Relaxed structures: Y4Zn3In

Biaxial strain was applied to Y4Zn3In in the (11-20) plane. Positive strain is tensile. Indices refer to the conventional cell of the ordered crystal (R-3m). On the cubic axes of the simpler crystal in which Zn and In aren't told apart, (11-20) is of the type {110}. The atoms and the rest of the lattice relaxed, so that the only stress is the imposed one.

Y4Zn3In (R-3m), relaxed in r2SCAN (VASP):
{"group": "R-3m", "cell": {"a": 5.113, "c": 25.107}, "sites": [["In", "3b", 0, 0, 0.5], ["Y", "6c", 0, 0, 0.1206], ["Y", "6c", 0, 0, 0.3708], ["Zn", "3a", 0, 0, 0], ["Zn", "6c", 0, 0, 0.25]]}

Y4Zn3In (R-3m), relaxed in PBEsol (GPAW):
{"group": "R-3m", "cell": {"a": 5.044, "c": 24.794}, "sites": [["In", "3b", 0, 0, 0.5], ["Y", "6c", 0, 0, 0.1206], ["Y", "6c", 0, 0, 0.3708], ["Zn", "3a", 0, 0, 0], ["Zn", "6c", 0, 0, 0.2496]]}

Y4Zn3In (R-3m), -2% biaxial strain in the (11-20) plane, relaxed in r2SCAN (VASP):
{"group": "C2/m", "cell": {"a": 8.679, "b": 5.173, "c": 8.697, "beta": 109.43}, "sites": [["In", "2d", 0, 0.5, 0.5], ["Y", "4i", 0.1187, 0, 0.3616], ["Y", "4i", 0.1304, 0.5, 0.8888], ["Zn", "2a", 0, 0, 0], ["Zn", "4i", 0.2484, 0.5, 0.2532]]}

Y4Zn3In (R-3m), -2% biaxial strain in the (11-20) plane, relaxed in PBEsol (GPAW):
{"group": "C2/m", "cell": {"a": 8.562, "b": 5.109, "c": 8.588, "beta": 109.41}, "sites": [["In", "2d", 0, 0.5, 0.5], ["Y", "4i", 0.1186, 0, 0.3617], ["Y", "4i", 0.1304, 0.5, 0.8887], ["Zn", "2a", 0, 0, 0], ["Zn", "4i", 0.2484, 0.5, 0.2541]]}

Y4Zn3In (R-3m), -1% biaxial strain in the (11-20) plane, relaxed in r2SCAN (VASP):
{"group": "C2/m", "cell": {"a": 8.768, "b": 5.143, "c": 8.786, "beta": 109.43}, "sites": [["In", "2d", 0, 0.5, 0.5], ["Y", "4i", 0.1196, 0, 0.3618], ["Y", "4i", 0.1298, 0.5, 0.888], ["Zn", "2a", 0, 0, 0], ["Zn", "4i", 0.2487, 0.5, 0.2507]]}

Y4Zn3In (R-3m), -1% biaxial strain in the (11-20) plane, relaxed in PBEsol (GPAW):
{"group": "C2/m", "cell": {"a": 8.65, "b": 5.077, "c": 8.675, "beta": 109.41}, "sites": [["In", "2d", 0, 0.5, 0.5], ["Y", "4i", 0.1196, 0, 0.3618], ["Y", "4i", 0.1298, 0.5, 0.8881], ["Zn", "2a", 0, 0, 0], ["Zn", "4i", 0.2494, 0.5, 0.2526]]}

Y4Zn3In (R-3m), +1% biaxial strain in the (11-20) plane, relaxed in r2SCAN (VASP):
{"group": "C2/m", "cell": {"a": 8.945, "b": 5.083, "c": 8.963, "beta": 109.43}, "sites": [["In", "2d", 0, 0.5, 0.5], ["Y", "4i", 0.1213, 0, 0.3616], ["Y", "4i", 0.1288, 0.5, 0.8873], ["Zn", "2a", 0, 0, 0], ["Zn", "4i", 0.2496, 0, 0.7514]]}

Y4Zn3In (R-3m), +1% biaxial strain in the (11-20) plane, relaxed in PBEsol (GPAW):
{"group": "C2/m", "cell": {"a": 8.824, "b": 5.012, "c": 8.85, "beta": 109.41}, "sites": [["In", "2d", 0, 0.5, 0.5], ["Y", "4i", 0.1215, 0, 0.3617], ["Y", "4i", 0.1287, 0.5, 0.8873], ["Zn", "2a", 0, 0, 0], ["Zn", "4i", 0.2486, 0, 0.7503]]}

Y4Zn3In (R-3m), +2% biaxial strain in the (11-20) plane, relaxed in r2SCAN (VASP):
{"group": "C2/m", "cell": {"a": 9.034, "b": 5.052, "c": 9.052, "beta": 109.43}, "sites": [["In", "2d", 0, 0.5, 0.5], ["Y", "4i", 0.1225, 0, 0.3615], ["Y", "4i", 0.128, 0.5, 0.887], ["Zn", "2a", 0, 0, 0], ["Zn", "4i", 0.2478, 0, 0.7534]]}

Y4Zn3In (R-3m), +2% biaxial strain in the (11-20) plane, relaxed in PBEsol (GPAW):
{"group": "C2/m", "cell": {"a": 8.912, "b": 4.98, "c": 8.938, "beta": 109.41}, "sites": [["In", "2d", 0, 0.5, 0.5], ["Y", "4i", 0.1225, 0, 0.3615], ["Y", "4i", 0.1282, 0.5, 0.8871], ["Zn", "2a", 0, 0, 0], ["Zn", "4i", 0.2475, 0, 0.7516]]}

Y4Zn3In (R-3m), +2% biaxial strain in the (11-20) plane, other dimensions held, relaxed in r2SCAN (VASP):
{"group": "C2/m", "cell": {"a": 9.034, "b": 5.113, "c": 9.052, "beta": 109.43}, "sites": [["In", "2d", 0, 0.5, 0.5], ["Y", "4i", 0.1215, 0, 0.3619], ["Y", "4i", 0.1286, 0.5, 0.8868], ["Zn", "2a", 0, 0, 0], ["Zn", "4i", 0.2493, 0.5, 0.2466]]}

Y4Zn3In (R-3m), +2% biaxial strain in the (11-20) plane, other dimensions held, relaxed in PBEsol (GPAW):
{"group": "C2/m", "cell": {"a": 8.912, "b": 5.044, "c": 8.938, "beta": 109.41}, "sites": [["In", "2d", 0, 0.5, 0.5], ["Y", "4i", 0.1218, 0, 0.3619], ["Y", "4i", 0.1285, 0.5, 0.8869], ["Zn", "2a", 0, 0, 0], ["Zn", "4i", 0.2488, 0, 0.7517]]}
